Relaxed structures from a DFT study of interstitial Cu in GaSb (F-43m)

They can include metastable forms and reference structures, such as a clean host or a free molecule. Learned potentials proposed many of the starting structures, and made any amorphous part.

A periodic cell (CuGa27Sb27, charge +1), relaxed in r2SCAN+rVV10:
55
Lattice="9.157 0 -9.157 0 9.157 -9.157 9.157 9.157 0" pbc="T T T"
Sb 10.695 10.653 -16.802
Sb 13.718 13.725 -16.771
Sb 16.777 16.781 -16.772
Ga 15.253 12.203 -15.258
Ga 18.283 15.231 -15.26
Ga 6.099 9.149 -15.249
Ga 12.184 9.136 -15.221
Ga 9.194 12.154 -15.224
Ga 12.205 15.26 -15.247
Sb 10.619 7.627 -13.724
Sb 7.614 10.674 -13.718
Sb 13.715 10.686 -13.717
Sb 10.674 13.737 -13.725
Sb 16.766 13.722 -13.718
Sb 13.732 16.782 -13.728
Ga 15.218 9.145 -12.177
Ga 9.114 9.156 -12.167
Ga 6.105 12.201 -12.176
Ga 12.182 12.213 -12.182
Ga 9.144 15.232 -12.174
Ga 15.249 15.259 -12.2
Ga 12.212 18.305 -12.206
Sb 10.747 4.564 -10.741
Sb 4.583 10.653 -10.668
Sb 10.668 10.67 -10.668
Sb 16.812 10.66 -10.691
Sb 7.622 13.717 -10.657
Sb 13.727 13.734 -10.673
Sb 10.685 16.776 -10.684
Sb 7.609 7.607 -10.65
Sb 13.724 7.632 -10.616
Ga 9.226 6.096 -9.215
Ga 3.067 12.195 -9.163
Ga 15.237 12.163 -9.191
Ga 9.154 18.276 -9.152
Ga 6.1 9.141 -9.115
Ga 12.169 9.162 -9.111
Ga 9.141 12.181 -9.146
Ga 6.108 15.235 -9.126
Ga 12.174 15.228 -9.144
Sb 7.753 4.454 -7.742
Sb 4.592 7.564 -7.599
Sb 10.656 7.614 -7.6
Sb 7.615 10.674 -7.61
Sb 13.733 10.674 -7.616
Sb 10.652 13.714 -7.625
Ga 6.26 5.957 -6.23
Ga 9.124 9.15 -6.088
Ga 12.183 12.2 -6.116
Cu 4.765 7.437 -4.821
Sb 4.633 4.563 -4.636
Sb 7.599 7.587 -4.57
Sb 10.68 10.661 -4.577
Ga 3.095 6.152 -3.089
Ga 9.168 12.203 -3.068

A periodic cell (CuGa27Sb27, charge +1), relaxed in HSE06:
55
Lattice="9.157 0 -9.157 0 9.157 -9.157 9.157 9.157 0" pbc="T T T"
Sb 10.715 10.639 -16.809
Sb 13.732 13.729 -16.779
Sb 16.833 16.735 -16.807
Ga 6.198 9.152 -15.324
Ga 9.146 12.122 -15.329
Ga 15.257 12.214 -15.237
Sb 10.602 13.707 -13.757
Sb 10.694 7.617 -13.719
Sb 7.645 10.669 -13.721
Sb 13.733 10.68 -13.717
Sb 16.8 13.723 -13.711
Sb 13.777 16.851 -13.749
Cu 13.015 14.44 -12.992
Ga 6.176 6.117 -12.162
Ga 9.176 9.144 -12.204
Ga 3.064 9.166 -12.19
Ga 6.117 12.204 -12.206
Ga 12.188 12.151 -12.166
Sb 10.694 4.569 -10.674
Sb 13.738 7.619 -10.677
Sb 16.832 10.634 -10.696
Sb 4.598 10.686 -10.674
Sb 7.63 13.728 -10.671
Sb 10.722 16.751 -10.693
Sb 7.653 7.659 -10.636
Sb 10.661 10.674 -10.639
Sb 13.782 13.696 -10.579
Ga 9.174 6.085 -9.15
Ga 12.228 9.145 -9.153
Ga 3.064 12.199 -9.157
Ga 6.098 15.246 -9.154
Ga 9.195 18.262 -9.17
Ga 6.202 2.959 -9.118
Ga 3.064 6.1 -9.113
Ga 6.102 9.168 -9.124
Ga 9.149 12.223 -9.124
Sb 7.643 4.583 -7.619
Sb 4.593 7.63 -7.605
Sb 10.658 7.66 -7.632
Sb 7.627 10.696 -7.605
Sb 13.748 10.663 -7.62
Sb 10.701 13.721 -7.605
Ga 12.189 6.127 -6.152
Ga 3.08 3.04 -6.089
Ga 0.022 6.079 -6.076
Ga 6.11 6.094 -6.085
Ga 3.061 9.139 -6.08
Ga 9.15 9.17 -6.079
Sb 4.59 4.572 -4.566
Sb 7.628 7.633 -4.572
Sb 10.703 10.68 -4.573
Ga 0.025 3.037 -3.042
Ga 3.06 6.089 -3.041
Ga 9.137 6.109 -3.034
Ga 6.098 9.142 -3.043

A periodic cell (CuGa27Sb27, net moment 1 μB), relaxed in HSE06:
55
Lattice="9.157 0 -9.157 0 9.157 -9.157 9.157 9.157 0" pbc="T T T"
Ga 9.171 9.175 -18.306
Sb 10.693 10.706 -16.784
Sb 13.759 13.747 -16.784
Sb 16.805 16.809 -16.781
Ga 12.214 9.176 -15.259
Cu 13.65 13.554 -13.77
Sb 16.818 13.722 -13.764
Sb 10.69 7.644 -13.736
Sb 7.64 10.699 -13.73
Sb 13.744 10.705 -13.723
Sb 10.692 13.742 -13.714
Sb 13.725 16.839 -13.75
Ga 15.184 15.183 -12.288
Ga 12.22 6.119 -12.208
Ga 9.118 9.117 -12.215
Ga 15.284 9.172 -12.19
Ga 9.167 15.282 -12.187
Ga 12.148 12.143 -12.139
Sb 10.693 4.596 -10.683
Sb 7.572 7.572 -10.739
Sb 13.746 7.645 -10.678
Sb 4.589 10.699 -10.676
Sb 16.804 10.705 -10.672
Sb 7.644 13.745 -10.676
Sb 13.704 13.718 -10.659
Sb 10.696 16.81 -10.671
Sb 10.618 10.62 -10.641
Ga 12.219 3.067 -9.152
Ga 9.137 6.109 -9.18
Ga 6.103 9.123 -9.19
Ga 9.154 12.198 -9.151
Ga 6.131 15.282 -9.154
Ga 6.112 3.055 -9.145
Ga 3.044 6.112 -9.138
Ga 12.212 9.145 -9.143
Sb 7.663 10.63 -7.679
Sb 7.632 4.595 -7.624
Sb 4.58 7.644 -7.626
Sb 10.669 7.628 -7.643
Sb 13.732 10.689 -7.634
Sb 10.683 13.733 -7.634
Ga 6.159 12.162 -6.15
Ga 6.12 0.029 -6.113
Ga 3.059 3.061 -6.102
Ga 9.166 3.065 -6.101
Ga 0.022 6.112 -6.115
Ga 6.108 6.119 -6.096
Ga 12.211 6.122 -6.109
Ga 9.171 9.149 -6.104
Sb 4.584 4.589 -4.576
Sb 7.64 7.644 -4.571
Sb 10.685 10.691 -4.585
Ga 3.051 0.03 -3.042
Ga 0.019 3.056 -3.05
Ga 6.113 3.066 -3.047

A periodic cell (CuGa27Sb27, charge -1), relaxed in HSE06:
55
Lattice="9.157 0 -9.157 0 9.157 -9.157 9.157 9.157 0" pbc="T T T"
Sb 13.681 13.818 -16.85
Sb 16.666 16.831 -16.922
Sb 10.639 10.709 -16.838
Ga 9.114 6.231 -15.311
Ga 12.163 9.193 -15.299
Ga 15.142 12.206 -15.273
Sb 10.665 7.669 -13.765
Sb 7.593 10.709 -13.79
Sb 10.649 13.766 -13.787
Sb 16.741 13.778 -13.771
Sb 13.701 16.829 -13.773
Sb 13.675 10.678 -13.727
Ga 9.13 9.194 -12.265
Ga 12.178 12.244 -12.252
Ga 12.222 6.204 -12.205
Ga 15.195 9.157 -12.207
Ga 18.282 12.264 -12.239
Ga 15.225 15.296 -12.237
Sb 10.706 10.677 -10.753
Sb 7.589 13.815 -10.757
Sb 10.676 4.63 -10.727
Sb 7.608 7.669 -10.724
Sb 4.554 10.737 -10.718
Sb 16.761 10.712 -10.735
Sb 13.713 13.764 -10.717
Sb 10.659 16.829 -10.73
Sb 13.787 7.619 -10.64
Ga 9.16 12.205 -9.288
Ga 12.183 3.09 -9.17
Ga 9.144 6.142 -9.192
Ga 6.072 9.185 -9.199
Ga 12.222 9.156 -9.231
Ga 18.274 9.179 -9.192
Ga 15.239 12.224 -9.191
Ga 12.191 15.294 -9.205
Ga 7.441 13.861 -7.837
Sb 7.597 4.622 -7.673
Sb 4.546 7.668 -7.665
Sb 10.667 7.681 -7.669
Sb 7.602 10.706 -7.671
Sb 13.695 10.713 -7.667
Sb 10.657 13.779 -7.685
Ga 9.12 3.078 -6.153
Ga 15.239 9.179 -6.156
Ga 6.078 6.141 -6.127
Ga 12.171 6.132 -6.134
Ga 9.133 9.185 -6.138
Ga 12.191 12.264 -6.147
Sb 4.545 4.63 -4.593
Sb 7.601 7.68 -4.604
Sb 10.652 10.74 -4.62
Ga 6.103 3.09 -3.089
Ga 9.146 6.133 -3.108
Ga 12.184 9.21 -3.09
Cu 6.052 6.12 -0.078

A periodic cell (CuGa27Sb27, charge +1), relaxed in DD-RSH-CAM:
55
Lattice="9.157 0 -9.157 0 9.157 -9.157 9.157 9.157 0" pbc="T T T"
Sb 10.716 10.638 -16.811
Sb 13.728 13.733 -16.774
Sb 16.834 16.733 -16.808
Ga 6.201 9.156 -15.327
Ga 9.142 12.119 -15.333
Ga 15.256 12.215 -15.237
Sb 10.6 13.698 -13.766
Sb 13.786 16.854 -13.757
Sb 10.694 7.617 -13.72
Sb 7.645 10.67 -13.72
Sb 13.729 10.686 -13.714
Sb 16.795 13.726 -13.706
Cu 13.018 14.438 -12.995
Ga 6.18 6.127 -12.153
Ga 9.176 9.144 -12.205
Ga 3.068 9.164 -12.194
Ga 12.179 12.148 -12.157
Ga 6.117 12.205 -12.206
Sb 10.695 4.568 -10.675
Sb 13.738 7.618 -10.677
Sb 16.833 10.632 -10.698
Sb 4.598 10.686 -10.675
Sb 7.63 13.729 -10.672
Sb 10.725 16.748 -10.696
Sb 7.66 7.666 -10.629
Sb 10.655 10.668 -10.633
Sb 13.791 13.687 -10.577
Ga 9.175 6.083 -9.151
Ga 12.23 9.145 -9.153
Ga 3.065 12.2 -9.156
Ga 6.097 15.244 -9.154
Ga 9.197 18.26 -9.171
Ga 6.206 2.956 -9.115
Ga 3.067 6.095 -9.116
Ga 6.101 9.17 -9.122
Ga 9.148 12.224 -9.123
Sb 7.642 4.585 -7.618
Sb 4.592 7.63 -7.605
Sb 10.652 7.667 -7.639
Sb 7.626 10.697 -7.604
Sb 13.748 10.664 -7.62
Sb 10.702 13.721 -7.605
Ga 12.18 6.136 -6.155
Ga 3.08 3.041 -6.089
Ga 0.021 6.077 -6.075
Ga 6.109 6.094 -6.084
Ga 3.061 9.14 -6.079
Ga 9.149 9.172 -6.078
Sb 4.59 4.572 -4.565
Sb 7.628 7.633 -4.571
Sb 10.704 10.68 -4.572
Ga 0.024 3.037 -3.042
Ga 3.06 6.089 -3.041
Ga 9.14 6.105 -3.038
Ga 6.097 9.143 -3.045

A periodic cell (CuGa27Sb27, net moment 1 μB), relaxed in DD-RSH-CAM:
55
Lattice="9.157 0 -9.157 0 9.157 -9.157 9.157 9.157 0" pbc="T T T"
Ga 9.171 9.174 -18.306
Sb 10.693 10.706 -16.783
Sb 13.761 13.747 -16.784
Sb 16.806 16.807 -16.781
Ga 12.214 9.175 -15.259
Cu 13.652 13.558 -13.77
Sb 16.818 13.723 -13.766
Sb 10.69 7.645 -13.736
Sb 7.641 10.701 -13.729
Sb 13.744 10.704 -13.722
Sb 10.691 13.742 -13.712
Sb 13.725 16.842 -13.75
Ga 15.19 15.189 -12.283
Ga 12.22 6.12 -12.209
Ga 9.116 9.115 -12.217
Ga 15.284 9.171 -12.19
Ga 9.165 15.283 -12.187
Ga 12.143 12.135 -12.135
Sb 10.694 4.596 -10.684
Sb 7.573 7.571 -10.738
Sb 13.745 7.645 -10.678
Sb 4.59 10.701 -10.675
Sb 16.804 10.705 -10.672
Sb 7.644 13.746 -10.676
Sb 13.702 13.718 -10.658
Sb 10.697 16.809 -10.671
Sb 10.612 10.613 -10.637
Ga 12.219 3.068 -9.152
Ga 9.135 6.107 -9.181
Ga 6.101 9.121 -9.192
Ga 9.155 12.199 -9.151
Ga 6.132 15.283 -9.156
Ga 6.111 3.056 -9.145
Ga 3.044 6.112 -9.136
Ga 12.213 9.145 -9.142
Sb 7.667 10.624 -7.685
Sb 7.632 4.595 -7.623
Sb 4.58 7.645 -7.625
Sb 10.664 7.63 -7.648
Sb 13.732 10.69 -7.634
Sb 10.682 13.733 -7.634
Ga 6.164 12.153 -6.156
Ga 6.121 0.03 -6.113
Ga 3.06 3.062 -6.102
Ga 9.166 3.066 -6.101
Ga 0.024 6.112 -6.115
Ga 6.108 6.12 -6.096
Ga 12.205 6.127 -6.115
Ga 9.172 9.149 -6.103
Sb 4.583 4.589 -4.576
Sb 7.639 7.644 -4.571
Sb 10.685 10.691 -4.585
Ga 3.05 0.032 -3.041
Ga 0.019 3.057 -3.05
Ga 6.113 3.068 -3.047

A periodic cell (CuGa27Sb27, charge -1), relaxed in DD-RSH-CAM:
55
Lattice="9.157 0 -9.157 0 9.157 -9.157 9.157 9.157 0" pbc="T T T"
Sb 16.665 16.829 -16.923
Sb 10.639 10.709 -16.839
Sb 13.682 13.813 -16.84
Ga 9.114 6.236 -15.311
Ga 12.161 9.192 -15.301
Ga 15.137 12.2 -15.267
Sb 10.666 7.668 -13.763
Sb 7.591 10.709 -13.79
Sb 10.648 13.764 -13.789
Sb 16.739 13.778 -13.776
Sb 13.701 16.829 -13.772
Sb 13.67 10.673 -13.722
Ga 9.13 9.194 -12.266
Ga 12.179 12.247 -12.252
Ga 12.223 6.208 -12.204
Ga 15.195 9.158 -12.208
Ga 18.282 12.266 -12.241
Ga 15.225 15.296 -12.237
Sb 10.712 10.672 -10.757
Sb 7.602 13.81 -10.757
Sb 10.679 4.63 -10.728
Sb 7.609 7.67 -10.724
Sb 4.555 10.738 -10.717
Sb 16.763 10.712 -10.737
Sb 13.715 13.764 -10.715
Sb 10.66 16.83 -10.73
Sb 13.783 7.626 -10.643
Ga 9.166 12.198 -9.292
Ga 12.185 3.091 -9.168
Ga 9.145 6.142 -9.193
Ga 6.072 9.185 -9.198
Ga 12.221 9.158 -9.23
Ga 18.275 9.178 -9.191
Ga 15.24 12.221 -9.19
Ga 12.191 15.294 -9.204
Ga 7.441 13.858 -7.837
Sb 7.596 4.623 -7.675
Sb 4.546 7.668 -7.664
Sb 10.667 7.682 -7.669
Sb 7.603 10.711 -7.671
Sb 13.694 10.713 -7.665
Sb 10.651 13.779 -7.686
Ga 9.118 3.078 -6.154
Ga 15.24 9.178 -6.156
Ga 6.077 6.141 -6.125
Ga 12.17 6.134 -6.132
Ga 9.132 9.187 -6.138
Ga 12.189 12.266 -6.147
Sb 4.543 4.63 -4.59
Sb 7.601 7.682 -4.604
Sb 10.652 10.741 -4.621
Ga 6.105 3.091 -3.087
Ga 9.149 6.134 -3.111
Ga 12.184 9.211 -3.09
Cu 6.046 6.119 -0.086

A periodic cell (CuGa27Sb27, charge -1), relaxed in DD-RSH-CAM:
55
Lattice="9.157 0 -9.157 0 9.157 -9.157 9.157 9.157 0" pbc="T T T"
Sb 10.642 10.72 -16.8
Sb 13.689 13.778 -16.814
Sb 16.739 16.826 -16.83
Ga 12.201 9.185 -15.29
Ga 18.276 15.302 -15.298
Sb 10.651 7.673 -13.77
Sb 7.618 10.726 -13.781
Sb 13.708 10.745 -13.807
Sb 16.757 13.765 -13.78
Sb 13.704 16.806 -13.786
Sb 10.716 13.735 -13.706
Ga 12.175 6.129 -12.251
Cu 12.137 12.243 -12.319
Ga 18.293 12.236 -12.25
Ga 9.138 9.196 -12.222
Ga 15.224 15.281 -12.239
Ga 13.562 10.842 -10.893
Sb 13.618 13.778 -10.807
Sb 10.649 4.614 -10.714
Sb 7.589 7.658 -10.736
Sb 13.699 7.662 -10.726
Sb 4.534 10.714 -10.726
Sb 16.755 10.72 -10.732
Sb 10.637 10.761 -10.739
Sb 7.602 13.778 -10.729
Sb 10.635 16.805 -10.713
Ga 12.17 3.075 -9.18
Ga 6.076 3.19 -9.189
Ga 9.111 6.142 -9.195
Ga 15.215 6.123 -9.199
Ga 6.063 9.175 -9.205
Ga 12.087 9.155 -9.169
Ga 18.282 9.194 -9.193
Ga 9.114 12.232 -9.197
Ga 12.18 15.274 -9.199
Sb 7.621 4.618 -7.651
Sb 4.535 7.652 -7.682
Sb 7.591 10.713 -7.689
Sb 13.689 10.726 -7.672
Sb 10.639 13.765 -7.665
Sb 10.619 7.631 -7.621
Ga 6.073 6.14 -6.157
Ga 6.085 12.231 -6.166
Ga 9.165 3.136 -6.1
Ga 12.13 6.106 -6.108
Ga 9.122 9.197 -6.149
Ga 15.218 9.201 -6.136
Ga 12.171 12.238 -6.132
Sb 7.659 7.622 -4.651
Sb 4.556 4.613 -4.62
Sb 10.66 10.71 -4.607
Ga 6.114 9.137 -3.185
Ga 6.082 3.075 -3.091
Ga 9.158 6.099 -3.124
Ga 12.176 9.158 -3.084
